Relaxed structures: RuCo2Ni3Al6

The amount of In in RuCo2Ni3Al6 was varied, by putting it in place of one Al atom (site 2 of 3) in cells of 48, 24 and 12 atoms. In each cell the atoms and the lattice relaxed.

RuCo2Ni3Al6 (P2/m), spin-polarized, relaxed in HSE06 (doubtful):
{"group": "P2/m", "cell": {"a": 6.412, "b": 2.917, "c": 8.162, "beta": 107.41}, "sites": [["Al", "2m", 0.1651, 0, 0.9192], ["Al", "2m", 0.1658, 0, 0.4147], ["Al", "2m", 0.4956, 0, 0.2482], ["Co", "2n", 0.1623, 0.5, 0.1659], ["Ni", "1e", 0.5, 0.5, 0], ["Ni", "2n", 0.1666, 0.5, 0.6679], ["Ru", "1h", 0.5, 0.5, 0.5]]}

In substituting for Al (site 2 of 3) in RuCo2Ni3Al6 (P2/m), 4.17% In, spin-polarized, relaxed in PBEsol:
48
Lattice="3.9027 0 7.7133 -6.343 5.8925 -0.0083 -6.343 -5.8925 -0.0083" pbc="T T T"
Ni -3.174 -1.57 0.087
Ni -3.174 1.57 0.087
Al -7.57 -2.928 0.62
Al -7.583 0 0.611
Al -7.57 2.928 0.62
Al -1.225 0 0.654
Co -5.713 -4.418 1.242
Co -5.712 -1.468 1.249
Co -5.712 1.468 1.249
Co -5.713 4.418 1.242
Al -3.807 -2.964 1.9
Al -10.147 0 1.864
Al -3.799 0 1.885
Al -3.807 2.964 1.9
Ni -8.199 -1.458 2.529
Ni -1.861 -1.483 2.543
Ni -8.199 1.458 2.529
Ni -1.861 1.483 2.543
Al -6.321 -2.933 3.158
Al -6.317 0 3.169
Al 0.015 0 3.157
Al -6.321 2.933 3.158
Ru -4.386 -4.408 3.815
Ru -4.39 -1.468 3.845
Ru -4.39 1.468 3.845
Ru -4.386 4.408 3.815
Al -2.473 -2.96 4.515
Al -8.794 0 4.51
Al -2.462 0 4.52
Al -2.473 2.96 4.515
Ni -6.918 -1.471 5.15
Ni -0.633 -1.536 5.107
Ni -6.918 1.471 5.15
Ni -0.633 1.536 5.107
Al -4.976 -2.924 5.805
Al -4.976 0 5.806
Al -4.976 2.924 5.805
In 1.296 0 5.895
Co -3.064 -1.468 6.443
Co -3.064 1.468 6.443
Co -3.027 -4.386 6.458
Co -3.027 4.386 6.458
Al -1.193 -2.941 7.08
Al -7.537 0 7.069
Al -1.226 0 7.095
Al -1.193 2.941 7.08
Ni -5.606 -1.47 7.697
Ni -5.606 1.47 7.697

In substituting for Al (site 2 of 3) in RuCo2Ni3Al6 (P2/m), 4.17% In, spin-polarized, relaxed in HSE06 (doubtful):
48
Lattice="3.9763 0 7.859 -6.4307 5.8534 -0.0246 -6.4307 -5.8534 -0.0246" pbc="T T T"
Ni -3.209 -1.56 0.099
Ni -3.209 1.56 0.099
Al -7.677 -2.906 0.607
Al -7.687 0 0.597
Al -7.677 2.906 0.607
Al -1.245 0 0.665
Co -5.792 -4.387 1.276
Co -5.787 -1.46 1.284
Co -5.787 1.46 1.284
Co -5.792 4.387 1.276
Al -3.855 -2.941 1.946
Al -10.283 0 1.893
Al -3.853 0 1.939
Al -3.855 2.941 1.946
Ni -1.886 -1.471 2.598
Ni -8.31 -1.445 2.562
Ni -8.31 1.445 2.562
Ni -1.886 1.471 2.598
Al -6.381 -2.911 3.216
Al -6.377 0 3.227
Al 0.043 0 3.234
Al -6.381 2.911 3.216
Ru -4.436 -4.381 3.867
Ru -4.444 -1.459 3.903
Ru -4.444 1.459 3.903
Ru -4.436 4.381 3.867
Al -8.925 0 4.54
Al -2.515 -2.939 4.565
Al -2.509 0 4.574
Al -2.515 2.939 4.565
Ni -6.997 -1.453 5.209
Ni -0.635 -1.531 5.163
Ni -6.997 1.453 5.209
Ni -0.635 1.531 5.163
Al -5.033 -2.901 5.87
Al -5.026 0 5.872
Al -5.033 2.901 5.87
In 1.318 0 5.994
Co -3.046 -4.361 6.538
Co -3.089 -1.464 6.52
Co -3.089 1.464 6.52
Co -3.046 4.361 6.538
Al -1.18 -2.918 7.206
Al -7.612 0 7.182
Al -1.227 0 7.227
Al -1.18 2.918 7.206
Ni -5.66 -1.451 7.817
Ni -5.66 1.451 7.817

In substituting for Al (site 2 of 3) in RuCo2Ni3Al6 (P2/m), 8.33% In, spin-polarized, relaxed in PBEsol:
24
Lattice="0 -5.9321 0 6.3615 0 0.0034 -2.4534 2.966 7.7268" pbc="T T T"
Ni 3.184 -4.544 0.089
Ni 3.184 -1.389 0.089
Al 5.147 0 0.637
Al 5.135 -2.966 0.657
Co 0.635 -4.447 1.254
Co 0.635 -1.486 1.254
Al 2.552 -2.966 1.882
Al 2.538 0 1.928
Ni 4.499 -4.451 2.549
Ni 4.499 -1.481 2.549
Al 0.024 -2.966 3.162
Al 0.018 0 3.164
Ru 1.961 -4.433 3.828
Ru 1.961 -1.499 3.828
Al 3.868 -2.966 4.521
Al 3.896 0 4.528
Ni -0.636 -1.545 5.116
Ni -0.636 1.545 5.116
Al 1.37 -2.966 5.824
In 1.298 0 5.9
Co 3.323 -1.512 6.475
Co 3.323 1.512 6.475
Al -1.197 -2.966 7.099
Al -1.232 0 7.111

In substituting for Al (site 2 of 3) in RuCo2Ni3Al6 (P2/m), 8.33% In, spin-polarized, relaxed in HSE06 (doubtful):
24
Lattice="0 -5.8847 0 6.4504 0 0.0235 -2.4634 2.9424 7.8699" pbc="T T T"
Ni 3.238 -4.495 0.119
Ni 3.238 -1.39 0.119
Al 5.204 -2.942 0.691
Al 5.215 0 0.665
Co 0.648 -4.414 1.307
Co 0.648 -1.47 1.307
Al 2.591 -2.942 1.964
Al 2.587 0 1.991
Ni 4.567 -4.413 2.623
Ni 4.567 -1.472 2.623
Al 0.054 -2.942 3.245
Al 0.045 0 3.244
Ru 1.999 -4.403 3.907
Ru 1.999 -1.482 3.907
Al 3.918 -2.942 4.594
Al 3.941 0 4.6
Ni -0.637 -1.529 5.182
Ni -0.637 1.529 5.182
Al 1.395 -2.942 5.912
In 1.326 0 6.01
Co 3.396 -1.501 6.583
Co 3.396 1.501 6.583
Al -1.171 -2.942 7.234
Al -1.22 0 7.259

In substituting for Al (site 2 of 3) in RuCo2Ni3Al6 (P2/m), 16.7% In, spin-polarized, relaxed in PBEsol:
12
Lattice="0 -2.9703 0 -6.411 0 -0.0044 2.4713 0 -7.8317" pbc="T T T"
Ni -0.725 -1.485 -7.654
Al 1.26 0 -7.169
Co -3.294 -1.485 -6.567
Al -1.378 0 -5.893
Ni 0.599 -1.485 -5.259
Al -3.921 0 -4.653
Ru -1.96 -1.485 -3.994
Al -0.038 0 -3.268
Ni -4.629 -1.485 -2.719
In -2.623 0 -1.866
Co -0.539 -1.485 -1.268
Al -5.155 0 -0.623

In substituting for Al (site 2 of 3) in RuCo2Ni3Al6 (P2/m), 16.7% In, spin-polarized, relaxed in HSE06 (doubtful):
12
Lattice="0 -2.9569 0 -6.4942 0 -0.0193 2.4853 0 -7.9765" pbc="T T T"
Ni -0.736 -1.478 -7.782
Al 1.249 0 -7.294
Co -3.353 -1.478 -6.675
Al -1.406 0 -5.981
Ni 0.592 -1.478 -5.348
Al -3.961 0 -4.73
Ru -1.995 -1.478 -4.081
Al -0.067 0 -3.368
Ni -4.708 -1.478 -2.826
In -2.675 0 -1.924
Co -0.542 -1.478 -1.323
Al -5.21 0 -0.631
